Relaxed structures from a DFT study of P on Ca's site in CaF2 (Fm-3m)

They can include metastable forms and reference structures, such as a clean host or a free molecule. Learned potentials proposed many of the starting structures, and made any amorphous part.

A periodic cell (Ca19F40P, atomic moments summing to 0.6 μB), relaxed in r2SCAN:
60
Lattice="-2.7192 5.4383 8.1575 8.1575 5.4383 2.7192 -8.1575 5.4383 -2.7192" pbc="T T T"
F -4.094 4.118 -1.363
F -4.046 6.8 -1.345
F -6.696 6.989 -1.179
P -0.261 0.244 -0.009
Ca -2.827 2.835 -0.004
Ca -5.48 5.488 0.008
Ca -2.719 8.148 0.008
F -4.101 4.12 1.34
F -1.34 6.715 1.335
F 1.405 6.828 1.334
F -1.378 3.952 1.364
F 4.012 4.101 1.377
F 1.334 4.169 1.388
F -4.082 6.822 1.422
F -4.139 9.544 1.372
F 1.383 9.53 1.438
F -6.804 6.838 1.451
F -1.527 9.366 1.537
Ca -2.713 5.454 2.724
Ca 2.737 5.474 2.719
Ca 0.029 8.184 2.698
Ca 0.078 2.811 2.798
Ca -5.439 8.168 2.77
Ca -2.764 10.818 2.766
F 6.972 6.589 3.863
F -1.363 12.266 3.94
F -1.351 6.829 4.011
F -9.514 9.535 3.996
F -1.35 4.124 4.061
F 1.38 4.128 4.118
F 1.404 6.826 4.071
F 4.195 6.833 4.094
F -6.788 9.536 4.093
F -4.067 9.514 4.106
F 1.362 9.546 4.117
F -1.33 9.568 4.13
F -4.075 12.233 4.081
F -4.081 6.807 4.214
Ca -2.622 8.207 5.398
Ca 2.716 8.164 5.443
Ca -5.437 10.886 5.447
Ca -2.723 13.621 5.42
Ca -0.002 5.476 5.456
Ca 0.001 10.913 5.452
F -1.22 6.975 6.646
F 4.076 9.537 6.721
F 1.411 6.804 6.818
F -4.078 9.369 6.797
F 1.34 9.507 6.793
F -1.359 9.591 6.823
F -4.056 12.142 6.796
F 1.34 12.247 6.841
F -1.37 12.271 6.754
F -3.851 6.553 6.941
Ca 2.656 10.805 8.111
Ca -0.064 13.684 8.135
Ca -0.013 8.159 8.18
Ca -2.704 10.876 8.155
F 3.894 9.347 9.333
F 1.484 12.262 9.527

A periodic cell (Ca19F40P, charge -2, atomic moments summing to 0.5 μB), relaxed in r2SCAN:
60
Lattice="-2.7192 5.4383 8.1575 8.1575 5.4383 2.7192 -8.1575 5.4383 -2.7192" pbc="T T T"
F -4.048 4.146 -1.347
F -4.04 6.83 -1.332
F -6.67 7.004 -1.167
Ca -2.768 2.759 0.038
Ca -5.5 5.483 -0.005
Ca -0.034 5.455 0.029
Ca -2.771 8.195 0.052
F -4.134 4.121 1.344
F -1.422 4.145 1.349
F -1.401 6.8 1.331
F 1.28 4.163 1.413
F 3.941 4.171 1.428
F -4.14 6.844 1.394
F 1.316 6.813 1.389
F 4.067 6.861 1.378
F -4.198 9.575 1.392
F -6.841 6.842 1.456
F -1.579 9.407 1.545
F 1.472 9.432 1.528
Ca -0.03 2.745 2.738
Ca -2.769 5.494 2.723
Ca -0.034 8.244 2.701
Ca -2.734 10.914 2.747
Ca 2.647 5.502 2.751
Ca -5.497 8.221 2.75
F -1.407 4.126 4.015
F -1.403 6.855 3.966
F -9.334 9.38 3.951
F 1.292 4.132 4.114
F 3.988 6.835 4.099
F -4.183 6.921 4.09
F 1.296 6.858 4.107
F -6.747 9.569 4.116
F -4.057 9.572 4.095
F -4.05 12.302 4.091
F -1.357 9.579 4.169
F 1.321 9.582 4.172
F -1.365 12.273 4.167
F 6.625 6.967 4.265
Ca -2.677 8.168 5.437
Ca -0.079 5.48 5.465
Ca 2.675 8.192 5.468
Ca -5.408 10.91 5.465
Ca -0.036 10.928 5.519
Ca -2.724 13.682 5.477
F -2.975 5.686 5.898
F -1.016 7.156 6.563
F 4.026 9.584 6.691
F 1.463 6.805 6.844
F -4.097 9.434 6.785
F -4.049 12.132 6.817
F 1.329 9.547 6.859
F -1.397 9.629 6.869
F -1.389 12.254 6.868
F 1.322 12.273 6.857
P -3.401 6.087 7.594
Ca -0.017 8.198 8.23
Ca 2.708 10.877 8.176
Ca -0.041 13.67 8.199
F 3.7 9.162 9.249

A periodic cell (Ca19F40P, charge -2, atomic moments summing to 0.5 μB), relaxed in r2SCAN:
60
Lattice="-2.7192 5.4383 8.1575 8.1575 5.4383 2.7192 -8.1575 5.4383 -2.7192" pbc="T T T"
F -6.612 6.909 -1.138
Ca -2.68 2.633 0.006
Ca -5.41 5.401 0.015
Ca 0.028 5.421 0.034
Ca -2.72 8.147 -0.042
P -0.563 10.227 0.681
F -4.067 4.013 1.331
F -1.341 4.183 1.33
F -4.062 6.743 1.339
F 3.966 4.021 1.403
F 1.331 4.077 1.401
F 1.35 6.732 1.422
F 4.015 6.751 1.406
F -1.372 6.88 1.377
F -6.765 6.739 1.479
F 1.546 9.348 1.532
F -4.068 9.394 1.464
Ca -2.693 5.405 2.689
Ca -2.7 10.876 2.73
Ca 0.052 2.682 2.772
Ca 2.724 5.383 2.769
Ca -5.408 8.094 2.778
Ca 0.038 8.117 2.767
F 5.899 5.19 2.975
F -9.324 9.31 3.949
F -1.333 4.046 4.04
F -4.042 6.745 4.028
F -1.347 6.731 4.048
F 1.394 4.034 4.141
F 3.972 6.731 4.131
F 1.345 6.755 4.134
F -6.701 9.473 4.122
F -4.02 9.481 4.117
F -1.341 9.453 4.09
F -4.018 12.206 4.109
F 1.38 9.48 4.17
F -1.291 12.145 4.217
F 6.53 7.153 4.458
Ca -0.005 5.394 5.5
Ca -2.678 8.083 5.479
Ca 2.748 8.123 5.482
Ca -5.358 10.825 5.474
Ca 0.032 10.812 5.51
Ca -2.647 13.555 5.455
F -4.205 6.935 6.616
F -1.192 6.882 6.685
F 4.125 9.51 6.695
F 1.452 6.734 6.836
F -6.71 9.481 6.803
F -4.009 9.499 6.827
F -1.331 9.502 6.842
F -4.008 12.124 6.835
F -6.708 12.173 6.795
F 1.388 9.457 6.862
F -1.306 12.152 6.878
F 1.394 12.183 6.865
Ca -0.019 8.07 8.192
Ca 2.746 10.835 8.236
Ca 0.02 13.57 8.187
F 3.844 9.159 9.174
